Relaxed structures: BeZn3SeTe3

In BeZn3SeTe3, every Zn atom was replaced by Mg or Cd. Each began in the structure of BeZn3SeTe3, and the atoms and the lattice relaxed within its symmetry.

BeZn3SeTe3 (Cm), relaxed in r2SCAN (our DFT code):
{"group": "Cm", "cell": {"a": 15.399, "b": 4.162, "c": 7.199, "beta": 117.5}, "sites": [["Be", "2a", 0.4902, 0, 0.1524], ["Se", "2a", 0.3218, 0, 0.9859], ["Te", "2a", 0.0524, 0, 0.3692], ["Te", "2a", 0.0659, 0.5, 0.9121], ["Te", "2a", 0.312, 0.5, 0.484], ["Zn", "2a", 0.0017, 0, 0.6694], ["Zn", "2a", 0.2461, 0, 0.5948], ["Zn", "2a", 0.2598, 0.5, 0.0821]]}

BeZn3SeTe3 (Cm), relaxed in vdW-DF3-opt1 (Quantum ESPRESSO):
{"group": "Cm", "cell": {"a": 15.333, "b": 4.141, "c": 7.16, "beta": 117.42}, "sites": [["Be", "2a", 0.4903, 0, 0.1522], ["Se", "2a", 0.3222, 0, 0.986], ["Te", "2a", 0.0518, 0, 0.3674], ["Te", "2a", 0.0664, 0.5, 0.9133], ["Te", "2a", 0.3121, 0.5, 0.4845], ["Zn", "2a", 0.0019, 0, 0.6697], ["Zn", "2a", 0.2452, 0, 0.5947], ["Zn", "2a", 0.2602, 0.5, 0.0823]]}

BeZn3SeTe3 (Cm), relaxed in r2SCAN+SOC (our DFT code):
{"group": "Cm", "cell": {"a": 15.4, "b": 4.162, "c": 7.2, "beta": 117.5}, "sites": [["Be", "2a", 0.4902, 0, 0.1524], ["Se", "2a", 0.3219, 0, 0.986], ["Te", "2a", 0.0524, 0, 0.3692], ["Te", "2a", 0.0659, 0.5, 0.9121], ["Te", "2a", 0.312, 0.5, 0.484], ["Zn", "2a", 0.0016, 0, 0.6693], ["Zn", "2a", 0.2461, 0, 0.5949], ["Zn", "2a", 0.2598, 0.5, 0.0821]]}

BeMg3SeTe3 (Cm), relaxed in PBEsol (our DFT code):
{"group": "Cm", "cell": {"a": 15.761, "b": 4.307, "c": 7.536, "beta": 117.22}, "sites": [["Be", "2a", 0.4902, 0, 0.1462], ["Mg", "2a", 0.0015, 0, 0.6699], ["Mg", "2a", 0.2422, 0, 0.6], ["Mg", "2a", 0.2682, 0.5, 0.0901], ["Se", "2a", 0.3282, 0, 0.9888], ["Te", "2a", 0.0439, 0, 0.3475], ["Te", "2a", 0.0678, 0.5, 0.9242], ["Te", "2a", 0.3079, 0.5, 0.4832]]}

BeMg3SeTe3 (Cm), relaxed in vdW-DF3-opt1 (Quantum ESPRESSO):
{"group": "Cm", "cell": {"a": 15.816, "b": 4.312, "c": 7.534, "beta": 117.18}, "sites": [["Be", "2a", 0.01, 0.5, 0.8533], ["Mg", "2a", 0.2328, 0, 0.9112], ["Mg", "2a", 0.2573, 0.5, 0.4001], ["Mg", "2a", 0.4987, 0.5, 0.3304], ["Se", "2a", 0.1722, 0.5, 0.011], ["Te", "2a", 0.1916, 0, 0.5167], ["Te", "2a", 0.4324, 0, 0.0772], ["Te", "2a", 0.455, 0.5, 0.6501]]}

BeCd3SeTe3 (Cm), relaxed in vdW-DF3-opt1 (Quantum ESPRESSO):
{"group": "Cm", "cell": {"a": 16.1, "b": 4.368, "c": 7.587, "beta": 116.96}, "sites": [["Be", "2a", 0.489, 0, 0.1468], ["Cd", "2a", 0.0054, 0, 0.6734], ["Cd", "2a", 0.2374, 0, 0.5889], ["Cd", "2a", 0.265, 0.5, 0.089], ["Se", "2a", 0.3306, 0, 0.9893], ["Te", "2a", 0.0428, 0, 0.3445], ["Te", "2a", 0.0676, 0.5, 0.9291], ["Te", "2a", 0.3123, 0.5, 0.4891]]}

BeCd3SeTe3 (Cm), relaxed in r2SCAN+SOC (our DFT code):
{"group": "Cm", "cell": {"a": 16.161, "b": 4.394, "c": 7.633, "beta": 117.07}, "sites": [["Be", "2a", 0.0112, 0.5, 0.8536], ["Cd", "2a", 0.2353, 0, 0.9114], ["Cd", "2a", 0.261, 0.5, 0.4095], ["Cd", "2a", 0.4952, 0.5, 0.3275], ["Se", "2a", 0.1695, 0.5, 0.0096], ["Te", "2a", 0.1883, 0, 0.5122], ["Te", "2a", 0.4332, 0, 0.0728], ["Te", "2a", 0.4562, 0.5, 0.6533]]}

BeCd3SeTe3 (Cm), held on the lattice of BeZn3SeTe3, relaxed in r2SCAN (our DFT code):
{"group": "Cm", "cell": {"a": 15.399, "b": 4.162, "c": 7.199, "beta": 117.5}, "sites": [["Be", "2a", 0.485, 0, 0.1239], ["Cd", "2a", 0.0126, 0, 0.6554], ["Cd", "2a", 0.229, 0, 0.597], ["Cd", "2a", 0.2685, 0.5, 0.1177], ["Se", "2a", 0.3273, 0, 0.9988], ["Te", "2a", 0.0394, 0, 0.3137], ["Te", "2a", 0.0702, 0.5, 0.9198], ["Te", "2a", 0.3181, 0.5, 0.5237]]}

BeCd3SeTe3 (Cm), held on the lattice of BeZn3SeTe3, relaxed in PBEsol (our DFT code):
{"group": "Cm", "cell": {"a": 15.272, "b": 4.129, "c": 7.14, "beta": 117.49}, "sites": [["Be", "2a", 0.0209, 0.5, 0.8921], ["Cd", "2a", 0.2296, 0, 0.8605], ["Cd", "2a", 0.2743, 0.5, 0.4063], ["Cd", "2a", 0.4808, 0.5, 0.3517], ["Se", "2a", 0.1784, 0.5, 0.0002], ["Te", "2a", 0.1748, 0, 0.4507], ["Te", "2a", 0.4288, 0, 0.0844], ["Te", "2a", 0.4625, 0.5, 0.7041]]}

BeCd3SeTe3 (Cm), held on the lattice of BeZn3SeTe3, relaxed in vdW-DF3-opt1 (Quantum ESPRESSO):
{"group": "Cm", "cell": {"a": 15.333, "b": 4.141, "c": 7.16, "beta": 117.43}, "sites": [["Be", "2a", 0.0235, 0.5, 0.9004], ["Cd", "2a", 0.2295, 0, 0.8503], ["Cd", "2a", 0.2757, 0.5, 0.4038], ["Cd", "2a", 0.479, 0.5, 0.359], ["Se", "2a", 0.1796, 0.5, 0.996], ["Te", "2a", 0.1718, 0, 0.4378], ["Te", "2a", 0.4287, 0, 0.089], ["Te", "2a", 0.4621, 0.5, 0.7135]]}
